Relaxed structures: RbScHf2O6

Hydrostatic pressure was applied to RbScHf2O6. The atoms and the lattice relaxed at each pressure.

RbScHf2O6 (Amm2), at 2.5 GPa, relaxed in r2SCAN (VASP):
{"group": "Amm2", "cell": {"a": 8.116, "b": 5.668, "c": 5.906}, "sites": [["Hf", "4c", 0.25, 0, 0.5029], ["O", "2a", 0, 0, 0.4952], ["O", "2b", 0.5, 0, 0.4628], ["O", "8f", 0.2877, 0.23, 0.2176], ["Rb", "2a", 0, 0, 0.9968], ["Sc", "2b", 0.5, 0, 0.1289]]}

RbScHf2O6 (Amm2), at 2.5 GPa, relaxed in PBE (VASP):
{"group": "Amm2", "cell": {"a": 8.178, "b": 5.709, "c": 5.965}, "sites": [["Hf", "4c", 0.2501, 0, 0.503], ["O", "2a", 0, 0, 0.4959], ["O", "2b", 0.5, 0, 0.4623], ["O", "8f", 0.2879, 0.2296, 0.2162], ["Rb", "2a", 0, 0, 0.9982], ["Sc", "2b", 0.5, 0, 0.1328]]}

RbScHf2O6 (Amm2), at 5 GPa, relaxed in r2SCAN (VASP):
{"group": "Amm2", "cell": {"a": 8.088, "b": 5.643, "c": 5.864}, "sites": [["Hf", "4c", 0.2498, 0, 0.5028], ["O", "2a", 0, 0, 0.4949], ["O", "2b", 0.5, 0, 0.4634], ["O", "8f", 0.2879, 0.2299, 0.2183], ["Rb", "2a", 0, 0, 0.9964], ["Sc", "2b", 0.5, 0, 0.1263]]}

RbScHf2O6 (Amm2), at 5 GPa, relaxed in PBE (VASP):
{"group": "Amm2", "cell": {"a": 8.148, "b": 5.68, "c": 5.917}, "sites": [["Hf", "4c", 0.2499, 0, 0.5027], ["O", "2a", 0, 0, 0.4956], ["O", "2b", 0.5, 0, 0.463], ["O", "8f", 0.288, 0.2294, 0.217], ["Rb", "2a", 0, 0, 0.9975], ["Sc", "2b", 0.5, 0, 0.1301]]}

RbScHf2O6 (Amm2), at 7.5 GPa, relaxed in r2SCAN (VASP):
{"group": "Amm2", "cell": {"a": 8.061, "b": 5.619, "c": 5.825}, "sites": [["Hf", "4c", 0.2497, 0, 0.5028], ["O", "2a", 0, 0, 0.4945], ["O", "2b", 0.5, 0, 0.4639], ["O", "8f", 0.2881, 0.2298, 0.219], ["Rb", "2a", 0, 0, 0.9961], ["Sc", "2b", 0.5, 0, 0.1238]]}

RbScHf2O6 (Amm2), at 7.5 GPa, relaxed in PBE (VASP):
{"group": "Amm2", "cell": {"a": 8.119, "b": 5.654, "c": 5.874}, "sites": [["Hf", "4c", 0.2497, 0, 0.5027], ["O", "2a", 0, 0, 0.4953], ["O", "2b", 0.5, 0, 0.4636], ["O", "8f", 0.2882, 0.2293, 0.2177], ["Rb", "2a", 0, 0, 0.9971], ["Sc", "2b", 0.5, 0, 0.1275]]}
